Relaxed structures: VTiCN

In VTiCN, every V atom was replaced by Cr, Nb, Ta or W. Each began in the structure of VTiCN, and the atoms and the lattice relaxed within its symmetry.

CrTiCN (R3m), held on the lattice of VTiCN, spin-polarized, relaxed in PBEsol (Quantum ESPRESSO):
{"group": "R3m", "cell": {"a": 2.944, "c": 14.495}, "sites": [["C", "3a", 0, 0, 0.0049], ["Cr", "3a", 0, 0, 0.7459], ["N", "3a", 0, 0, 0.4995], ["Ti", "3a", 0, 0, 0.2498]]}
